Relaxed structures: Cu2HfAs2

In Cu2HfAs2, every Cu atom was replaced by Ni or Ag. Each began in the structure of Cu2HfAs2, and the atoms and the lattice relaxed within its symmetry.

Cu2HfAs2 (P-3m1), relaxed in r2SCAN-L (VASP):
{"group": "P-3m1", "cell": {"a": 3.935, "c": 6.378}, "sites": [["As", "2d", "1/3", "2/3", 0.7598], ["Cu", "2d", "1/3", "2/3", 0.3707], ["Hf", "1a", 0, 0, 0]]}

Ni2HfAs2 (P-3m1), relaxed in r2SCAN-L (VASP):
{"group": "P-3m1", "cell": {"a": 3.961, "c": 5.893}, "sites": [["As", "2d", "1/3", "2/3", 0.7299], ["Hf", "1a", 0, 0, 0], ["Ni", "2d", "1/3", "2/3", 0.3202]]}

Ag2HfAs2 (P-3m1), relaxed in PBEsol (VASP):
{"group": "P-3m1", "cell": {"a": 4.07, "c": 6.746}, "sites": [["Ag", "2d", "1/3", "2/3", 0.3791], ["As", "2d", "1/3", "2/3", 0.7896], ["Hf", "1a", 0, 0, 0]]}

Ag2HfAs2 (P-3m1), relaxed in r2SCAN-L (VASP):
{"group": "P-3m1", "cell": {"a": 4.094, "c": 7.02}, "sites": [["Ag", "2d", "1/3", "2/3", 0.3868], ["As", "2d", "1/3", "2/3", 0.7968], ["Hf", "1a", 0, 0, 0]]}
